NaBiTi2O6 (Pmm2)

This crystal was modelled from LiBiTi2O6 (Pmm2; itself made from PbTiO3 by substitution) by replacing Li by Na.

Our DFT code relaxed the cell in HSE06, with our DFT code's soft PAW datasets, plane waves to 420 eV, Gaussian smearing of 0.02 eV. A copy was also relaxed with r2SCAN (our DFT code) and the machine-learned potential SevenNet-l3i5.

Computing times, on virtual CPUs of a shared AMD EPYC server
Method | k-points | One run
HSE06 (our DFT code) | 6×3×5 | 52 s on 2 CPUs
HSE06 (VASP) | 4×2×4 | not given
r2SCAN (our DFT code) | 6×3×5 | 28 s on 1 CPU
SCAN (VASP) | 6×3×5 | not given
TASK (VASP) | 6×3×5 | not given
RS-DDH (VASP) | 4×2×3 | not given
HSE06+BSE (VASP) | 6×3×5 | not given
SevenNet-l3i5 | n/a | under 1 s on 1 CPU
PBEsol+DMFT (w2dynamics) | 10×8×4 | not given
One run is the wall time to compute the 10-atom cell from scratch, at fixed geometry with those k-points, plus any analysis of its bands, orbitals and charges, which differs between methods. One run of RS-DDH (VASP) leaves out the run for its permittivity. Semilocal runs correct the energies, forces and stresses of HSE06 (VASP) for a coarse k-mesh, and a single run's time leaves them out. The time of a method with +BSE in its name includes its semilocal bands and screening, but not the run whose gap it borrows. DMFT's k-points and times are for primitive cells, which can have fewer atoms, and one run covers its bands and all the iterations of its loop.

An atom moved by 0.9 Å as the cell relaxed, so its bonds may not be those that it was built with. Spin-orbit coupling is left out of the properties listed below, though the crystal holds Bi.

The crystal is orthorhombic (Pmm2). Its primitive cell in POSCAR format:
NaBiTi2O6
1.0
3.7639 0 0
0 7.5744 0
0 0 4.4841
Na O Ti Bi
1 6 2 1
Direct
0 0 0.8468
0.5 0 0.4892
0 0.2681 0.5203
0.5 0.2551 0.0251
0.5 0.5 0.5506
0 0.7319 0.5203
0.5 0.7449 0.0251
0.5 0.2397 0.408
0.5 0.7603 0.408
0 0.5 0.8263

Band gap (eV): HSE06 gives 4.52, r2SCAN gives 3.15
Formation energy (eV/atom): HSE06 gives −2.519, r2SCAN gives −2.656, SevenNet-l3i5 gives −2.442
Volume per atom (Å³): HSE06 gives 12.78, r2SCAN gives 12.44, SevenNet-l3i5 gives 13.28
Bulk modulus (GPa): SevenNet-l3i5 gives 61

In HSE06 the gap is indirect; the valence edge is mainly O p; the conduction edge is mainly Ti d. PBEsol in our DFT code disagrees on the bulk modulus, giving 85 GPa. Dynamical mean-field theory (PBEsol+DMFT in w2dynamics; U = 4.6 eV and J = 0.57 eV on Ti d; a static U of 8 eV on O p) describes the paramagnet at 600 K. Such results depend on U and J, and a gap is typically 0.6 eV off. The paramagnet is an insulator, whose states are 3% Ti d just below the gap and 91% just above. It has a gap of about 4.1 eV and no large unscreened d moment. Excitons were added by the Bethe-Salpeter equation (HSE06+BSE, in VASP), on PBEsol bands moved rigidly to the gap of HSE06. In tests, such excitons' binding energies lay up to 35% above those of published calculations. The ions are held still. In a polar crystal their screening weakens the real binding, at times severalfold if it is well under 1 eV. The equation's k-mesh and limited bands can put its refractive index 5% off, or 10% near the absorption edge. HSE06's gap is often 1 to 3 eV too narrow in a wide-gap crystal, and about 1 eV in a thin film, which puts the excitons too low by as much, and an index up to 15% too high. In HSE06+BSE, the lowest direct exciton's binding energy is 0.83 eV, the lowest bright exciton's energy is 4.46 eV and the mean refractive index at 589 nm is 2.35. The binding energy counts from the smallest direct gap, and that exciton is dark or weak.

A sample of this composition has been made, with a cell that fits R3c (Liu et al., 2015).

At 0 K, PBEsol in our DFT code finds it unstable, with imaginary vibration at the zone centre (down to 73i cm⁻¹).